Relaxed structures: Sn2ZrPbO6

Hydrostatic pressure was applied to Sn2ZrPbO6. The atoms and the lattice relaxed at each pressure.

Sn2ZrPbO6 (P4mm), unstable to distortion according to a learned potential, relaxed in HSE06 (VASP):
{"group": "P4mm", "cell": {"a": 4.115, "c": 8.299}, "sites": [["O", "1b", 0.5, 0.5, 0.0011], ["O", "1b", 0.5, 0.5, 0.5056], ["O", "2c", 0, 0.5, 0.2778], ["O", "2c", 0, 0.5, 0.778], ["Pb", "1a", 0, 0, 0.9492], ["Sn", "1a", 0, 0, 0.448], ["Sn", "1b", 0.5, 0.5, 0.7432], ["Zr", "1b", 0.5, 0.5, 0.2413]]}

Sn2ZrPbO6 (P4mm), unstable to distortion according to a learned potential, relaxed in PBEsol (GPAW):
{"group": "P4mm", "cell": {"a": 4.098, "c": 8.293}, "sites": [["O", "1b", 0.5, 0.5, 0.0006], ["O", "1b", 0.5, 0.5, 0.5038], ["O", "2c", 0, 0.5, 0.2771], ["O", "2c", 0, 0.5, 0.7797], ["Pb", "1a", 0, 0, 0.9521], ["Sn", "1a", 0, 0, 0.4482], ["Sn", "1b", 0.5, 0.5, 0.742], ["Zr", "1b", 0.5, 0.5, 0.2396]]}

Sn2ZrPbO6 (P4mm), unstable to distortion according to a learned potential, relaxed in SCAN (VASP):
{"group": "P4mm", "cell": {"a": 4.104, "c": 8.315}, "sites": [["O", "1b", 0.5, 0.5, 0.5056], ["O", "1b", 0.5, 0.5, 0.9996], ["O", "2c", 0, 0.5, 0.2785], ["O", "2c", 0, 0.5, 0.7795], ["Pb", "1a", 0, 0, 0.9488], ["Sn", "1a", 0, 0, 0.4482], ["Sn", "1b", 0.5, 0.5, 0.7425], ["Zr", "1b", 0.5, 0.5, 0.2392]]}

Sn2ZrPbO6 (P4mm), at 2.5 GPa, relaxed in HSE06 (VASP):
{"group": "P4mm", "cell": {"a": 4.091, "c": 8.258}, "sites": [["O", "1b", 0.5, 0.5, 0.0001], ["O", "1b", 0.5, 0.5, 0.5048], ["O", "2c", 0, 0.5, 0.278], ["O", "2c", 0, 0.5, 0.7774], ["Pb", "1a", 0, 0, 0.9507], ["Sn", "1a", 0, 0, 0.4499], ["Sn", "1b", 0.5, 0.5, 0.7427], ["Zr", "1b", 0.5, 0.5, 0.2409]]}

Sn2ZrPbO6 (P4mm), at 2.5 GPa, relaxed in PBEsol (GPAW):
{"group": "P4mm", "cell": {"a": 4.073, "c": 8.252}, "sites": [["O", "1b", 0.5, 0.5, 0.503], ["O", "1b", 0.5, 0.5, 0.9994], ["O", "2c", 0, 0.5, 0.2775], ["O", "2c", 0, 0.5, 0.7792], ["Pb", "1a", 0, 0, 0.9536], ["Sn", "1a", 0, 0, 0.4504], ["Sn", "1b", 0.5, 0.5, 0.7413], ["Zr", "1b", 0.5, 0.5, 0.2389]]}

Sn2ZrPbO6 (P4mm), at 2.5 GPa, relaxed in r2SCAN (VASP):
{"group": "P4mm", "cell": {"a": 4.097, "c": 8.29}, "sites": [["O", "1b", 0.5, 0.5, 0.5043], ["O", "1b", 0.5, 0.5, 0.9995], ["O", "2c", 0, 0.5, 0.2781], ["O", "2c", 0, 0.5, 0.778], ["Pb", "1a", 0, 0, 0.9519], ["Sn", "1a", 0, 0, 0.4501], ["Sn", "1b", 0.5, 0.5, 0.7421], ["Zr", "1b", 0.5, 0.5, 0.2399]]}

Sn2ZrPbO6 (P4mm), at 2.5 GPa, relaxed in SCAN (VASP):
{"group": "P4mm", "cell": {"a": 4.08, "c": 8.276}, "sites": [["O", "1b", 0.5, 0.5, 0.5046], ["O", "1b", 0.5, 0.5, 0.9987], ["O", "2c", 0, 0.5, 0.2789], ["O", "2c", 0, 0.5, 0.779], ["Pb", "1a", 0, 0, 0.9503], ["Sn", "1a", 0, 0, 0.45], ["Sn", "1b", 0.5, 0.5, 0.7418], ["Zr", "1b", 0.5, 0.5, 0.2386]]}

Sn2ZrPbO6 (P4mm), at 5 GPa, relaxed in HSE06 (VASP):
{"group": "P4mm", "cell": {"a": 4.069, "c": 8.221}, "sites": [["O", "1b", 0.5, 0.5, 0.5041], ["O", "1b", 0.5, 0.5, 0.9992], ["O", "2c", 0, 0.5, 0.2783], ["O", "2c", 0, 0.5, 0.777], ["Pb", "1a", 0, 0, 0.952], ["Sn", "1a", 0, 0, 0.4517], ["Sn", "1b", 0.5, 0.5, 0.7421], ["Zr", "1b", 0.5, 0.5, 0.2403]]}

Sn2ZrPbO6 (P4mm), at 5 GPa, relaxed in PBEsol (GPAW):
{"group": "P4mm", "cell": {"a": 4.049, "c": 8.216}, "sites": [["O", "1b", 0.5, 0.5, 0.5022], ["O", "1b", 0.5, 0.5, 0.9984], ["O", "2c", 0, 0.5, 0.278], ["O", "2c", 0, 0.5, 0.7787], ["Pb", "1a", 0, 0, 0.9549], ["Sn", "1a", 0, 0, 0.4522], ["Sn", "1b", 0.5, 0.5, 0.7405], ["Zr", "1b", 0.5, 0.5, 0.2382]]}

Sn2ZrPbO6 (P4mm), at 5 GPa, relaxed in r2SCAN (VASP):
{"group": "P4mm", "cell": {"a": 4.074, "c": 8.253}, "sites": [["O", "1b", 0.5, 0.5, 0.5035], ["O", "1b", 0.5, 0.5, 0.9985], ["O", "2c", 0, 0.5, 0.2785], ["O", "2c", 0, 0.5, 0.7776], ["Pb", "1a", 0, 0, 0.9532], ["Sn", "1a", 0, 0, 0.4518], ["Sn", "1b", 0.5, 0.5, 0.7415], ["Zr", "1b", 0.5, 0.5, 0.2393]]}

Sn2ZrPbO6 (P4mm), at 5 GPa, relaxed in SCAN (VASP):
{"group": "P4mm", "cell": {"a": 4.057, "c": 8.242}, "sites": [["O", "1b", 0.5, 0.5, 0.5038], ["O", "1b", 0.5, 0.5, 0.9978], ["O", "2c", 0, 0.5, 0.2794], ["O", "2c", 0, 0.5, 0.7787], ["Pb", "1a", 0, 0, 0.9517], ["Sn", "1a", 0, 0, 0.4517], ["Sn", "1b", 0.5, 0.5, 0.741], ["Zr", "1b", 0.5, 0.5, 0.238]]}

Sn2ZrPbO6 (P4mm), at 7.5 GPa, relaxed in HSE06 (VASP):
{"group": "P4mm", "cell": {"a": 4.048, "c": 8.188}, "sites": [["O", "1b", 0.5, 0.5, 0.5034], ["O", "1b", 0.5, 0.5, 0.9983], ["O", "2c", 0, 0.5, 0.2786], ["O", "2c", 0, 0.5, 0.7767], ["Pb", "1a", 0, 0, 0.9533], ["Sn", "1a", 0, 0, 0.4532], ["Sn", "1b", 0.5, 0.5, 0.7414], ["Zr", "1b", 0.5, 0.5, 0.2397]]}

Sn2ZrPbO6 (P4mm), at 7.5 GPa, relaxed in PBEsol (GPAW):
{"group": "P4mm", "cell": {"a": 4.026, "c": 8.184}, "sites": [["O", "1b", 0.5, 0.5, 0.5015], ["O", "1b", 0.5, 0.5, 0.9974], ["O", "2c", 0, 0.5, 0.2785], ["O", "2c", 0, 0.5, 0.7784], ["Pb", "1a", 0, 0, 0.9562], ["Sn", "1a", 0, 0, 0.4539], ["Sn", "1b", 0.5, 0.5, 0.7398], ["Zr", "1b", 0.5, 0.5, 0.2374]]}

Sn2ZrPbO6 (P4mm), at 7.5 GPa, relaxed in r2SCAN (VASP):
{"group": "P4mm", "cell": {"a": 4.053, "c": 8.22}, "sites": [["O", "1b", 0.5, 0.5, 0.5028], ["O", "1b", 0.5, 0.5, 0.9977], ["O", "2c", 0, 0.5, 0.2789], ["O", "2c", 0, 0.5, 0.7772], ["Pb", "1a", 0, 0, 0.9545], ["Sn", "1a", 0, 0, 0.4534], ["Sn", "1b", 0.5, 0.5, 0.7408], ["Zr", "1b", 0.5, 0.5, 0.2387]]}

Sn2ZrPbO6 (P4mm), at 7.5 GPa, relaxed in SCAN (VASP):
{"group": "P4mm", "cell": {"a": 4.036, "c": 8.211}, "sites": [["O", "1b", 0.5, 0.5, 0.503], ["O", "1b", 0.5, 0.5, 0.997], ["O", "2c", 0, 0.5, 0.2799], ["O", "2c", 0, 0.5, 0.7784], ["Pb", "1a", 0, 0, 0.9529], ["Sn", "1a", 0, 0, 0.4531], ["Sn", "1b", 0.5, 0.5, 0.7401], ["Zr", "1b", 0.5, 0.5, 0.2373]]}
